Relaxed structures: FeWO4

A uniaxial stress strained FeWO4 along [001]. Positive strain is tensile. The atoms and the rest of the lattice relaxed, so that the only stress is the imposed one.

FeWO4 (P2/c), spin-polarized, relaxed in PBE (VASP):
{"group": "P2/c", "cell": {"a": 4.724, "b": 5.742, "c": 4.991, "beta": 90.39}, "sites": [["Fe", "2e", 0, 0.3466, 0.25], ["O", "4g", 0.2427, 0.3727, 0.8981], ["O", "4g", 0.282, 0.1118, 0.4276], ["W", "2f", 0.5, 0.1739, 0.75]]}

FeWO4 (P2/c), -1.6% uniaxial strain along [001], spin-polarized, relaxed in PBE (VASP):
{"group": "P2/c", "cell": {"a": 4.747, "b": 5.772, "c": 4.91, "beta": 90.67}, "sites": [["Fe", "2e", 0, 0.3458, 0.25], ["O", "4g", 0.2436, 0.3733, 0.8994], ["O", "4g", 0.2815, 0.1102, 0.4253], ["W", "2f", 0.5, 0.176, 0.75]]}

FeWO4 (P2/c), -0.8% uniaxial strain along [001], spin-polarized, relaxed in PBE (VASP):
{"group": "P2/c", "cell": {"a": 4.735, "b": 5.757, "c": 4.95, "beta": 90.53}, "sites": [["Fe", "2e", 0, 0.3462, 0.25], ["O", "4g", 0.2431, 0.373, 0.8988], ["O", "4g", 0.2817, 0.111, 0.4265], ["W", "2f", 0.5, 0.175, 0.75]]}

FeWO4 (P2/c), +0.8% uniaxial strain along [001], spin-polarized, relaxed in PBE (VASP):
{"group": "P2/c", "cell": {"a": 4.713, "b": 5.729, "c": 5.03, "beta": 90.28}, "sites": [["Fe", "2e", 0, 0.3467, 0.25], ["O", "4g", 0.2422, 0.3725, 0.8973], ["O", "4g", 0.2823, 0.1127, 0.4286], ["W", "2f", 0.5, 0.173, 0.75]]}

FeWO4 (P2/c), +1.6% uniaxial strain along [001], spin-polarized, relaxed in PBE (VASP):
{"group": "P2/c", "cell": {"a": 4.702, "b": 5.713, "c": 5.07, "beta": 90.16}, "sites": [["Fe", "2e", 0, 0.3469, 0.25], ["O", "4g", 0.2417, 0.3722, 0.8965], ["O", "4g", 0.2825, 0.1135, 0.4296], ["W", "2f", 0.5, 0.172, 0.75]]}

FeWO4 (P2/c), +1.6% uniaxial strain along [001], other dimensions held, spin-polarized, relaxed in PBE (VASP):
{"group": "P2/c", "cell": {"a": 4.724, "b": 5.743, "c": 5.071, "beta": 90.39}, "sites": [["Fe", "2e", 0, 0.3473, 0.25], ["O", "4g", 0.2425, 0.3713, 0.8956], ["O", "4g", 0.2834, 0.1133, 0.4293], ["W", "2f", 0.5, 0.1723, 0.75]]}
